Relaxed structures: LiGe

The amount of Si in LiGe was varied, by putting it in place of one Ge atom (site 1 of 2) in cells of 24 and 12 atoms. In each cell the atoms and the lattice relaxed.

Si substituting for Ge (site 1 of 2) in LiGe (I41/amd), 8.33% Si, relaxed in PBEsol (VASP):
{"group": "C222", "cell": {"a": 5.664, "b": 22.86, "c": 5.661}, "sites": [["Ge", "2a", 0, 0, 0], ["Ge", "4g", 0, 0.1728, 0], ["Ge", "4h", 0, 0.3282, 0.5], ["Ge", "4k", 0.25, 0.25, 0.2496], ["Ge", "8l", 0.2425, 0.424, 0.2576], ["Li", "2b", 0, 0.5, 0], ["Li", "2d", 0, 0, 0.5], ["Li", "4g", 0, 0.3374, 0], ["Li", "4h", 0, 0.1626, 0.5], ["Li", "4k", 0.25, 0.25, 0.7489], ["Li", "8l", 0.2457, 0.0862, 0.7542], ["Si", "2c", 0, 0.5, 0.5]]}

Si substituting for Ge (site 1 of 2) in LiGe (I41/amd), 16.7% Si, relaxed in PBEsol (VASP):
12
Lattice="0 -3.9926 0 -3.9926 0 0 1.9963 -1.9963 -11.3859" pbc="T T T"
Ge 0 -1.996 -9.609
Li -1.996 -3.993 -9.385
Li -1.996 -1.996 -7.639
Ge 0 -3.993 -7.397
Li -1.996 -3.993 -5.693
Si 0 -1.996 -5.693
Ge -1.996 -1.996 -3.989
Li 0 -3.993 -3.747
Li -1.996 -3.993 -2.001
Ge 0 -1.996 -1.777
Ge -1.996 -1.996 0
Li 0 0 0
